Orthorhombic Au6AlBi from first principles

This crystal was modelled from Au6InBi (Pmm2) by replacing In by Al.

We optimised the atoms and lattice with plane-wave PBEsol, keeping the symmetry. For comparison we relaxed it with the hybrid HSE06, r2SCAN and the hybrid HSE12s.

Computing times, on virtual CPUs of a shared AMD EPYC server
Method | k-points | One run
PBEsol | 8×6×7 | 79 s on 1 CPU
r2SCAN | 8×6×7 | 79 s on 1 CPU
HSE06 | 7×5×6 | 74 s on 6 CPUs
HSE12s | 7×5×6 | 71 s on 6 CPUs
One run is the wall time to compute the 8-atom cell from scratch, at fixed geometry with those k-points, plus any analysis of its bands, orbitals and charges, which differs between methods.

The cell's proportions changed by 25% as it relaxed. A machine-learned potential finds that this structure, once disturbed, distorts and gains at least 20 meV per atom. HSE06 tends to make a metal's bands too wide and its moments too large, so a GGA is often nearer to measurement. HSE12s tends to make a metal's bands too wide and its moments too large, so a GGA is often nearer to measurement. HSE12s is a refit of the screened hybrid HSE06, with more exact exchange of half the range. The density of states is a broadened average over interpolated bands, and can be 20% or more from the value at the Fermi level itself.

The crystal is orthorhombic, Pmm2 (No. 25), with a = 4.483 Å, b = 6.757 Å, c = 4.864 Å. Its sites are Al 1b (0, 1/2, 0.036); Au 1a (0, 0, 0.997), 1d (1/2, 1/2, 0.368), 2g (0, 0.284, 0.541), 2h (1/2, 0.276, 0.894); Bi 1c (1/2, 0, 0.406).

Formation energy (eV/atom): PBEsol gives −0.096, HSE06 gives −0.078, r2SCAN gives −0.053
Volume per atom (Å³): PBEsol gives 18.42, HSE06 gives 18.93, r2SCAN gives 19.01, HSE12s gives 18.95
Density of states at E_F (states/eV per atom): PBEsol gives 0.31, HSE06 gives 0.25, r2SCAN gives 0.30, HSE12s gives 0.25
Highest phonon at Γ (cm⁻¹): PBEsol gives 215, r2SCAN gives 209

It has no band gap in PBEsol. It has none in HSE06 or HSE12s either. The machine-learned potential PET-OMat-S has no result, as it relaxes the crystal to another structure.

At 0 K, PBEsol finds a vibration that is very soft or unstable.